Crystal record: In2ScGaAl4O12 (P1)

This crystal was derived from InGaAl2O6 (Cm; itself made from Ga2O3 by substitution) by replacing 50% of the Ga by Sc in an ordered pattern.

The geometry is from PBEsol (Quantum ESPRESSO, 50 Ry cutoff). Single-point runs followed with the hybrid HSEsol (VASP). Values from the machine-learned potential SevenNet-0 follow a separate relaxation.

Computing times, on virtual CPUs of a shared server
Method | k-points | One run
PBEsol (Quantum ESPRESSO) | 4×4×4 | 4.5 min on 8 CPUs
mBJ (VASP) | 4×4×4 | not given
HSEsol (VASP) | 3×2×2 | not given
SevenNet-0 | n/a | under 1 s on 1 CPU
One run is the wall time to compute the 20-atom cell from scratch, at fixed geometry with those k-points, plus any analysis of its bands, orbitals and charges, which differs between methods.

The crystal is triclinic (P1). Its primitive cell in extended XYZ format, in Å:
20
Lattice="6.2274 0.0011 -0.0001 -1.5567 1.3423 6.1464 -3.1148 -5.8524 0.0151" pbc="T T T"
O 0.004 -0.211 5.902
O 3.111 -0.108 5.888
O -1.57 -4.302 0.141
O 1.567 -4.323 0.211
O -0.017 -2.94 2.112
O 3.129 -2.956 2.18
O -1.61 -1.658 4.104
O 1.611 -1.664 4.097
O -1.628 -4.359 4.277
O 1.627 -4.367 4.261
O 0.016 -0.056 1.957
O 3.096 -0.028 1.948
Al -0.014 -4.383 1.05
Al 3.125 -4.392 1.094
Al -1.548 -0.112 5.019
Al 1.55 -0.115 5.009
Sc 0.001 -3.152 4.287
Ga -3.116 -3.102 4.28
In 4.661 -1.411 1.901
In 1.566 -1.449 1.898

At 0 K, SevenNet-0 finds no imaginary vibration at the zone centre. Its PBEsol energy of mixing from InGaAl2O6 and InScAl2O6 in the Cm structure is +4 meV/atom.

Band gap (eV): PBEsol gives 3.14, HSEsol gives 4.86
Formation energy (eV/atom): PBEsol gives −2.606, SevenNet-0 gives −2.580
Volume per atom (Å³): PBEsol gives 11.21, SevenNet-0 gives 11.60
Bulk modulus (GPa): SevenNet-0 gives 145

In PBEsol the gap is indirect; the valence edge is mainly O p.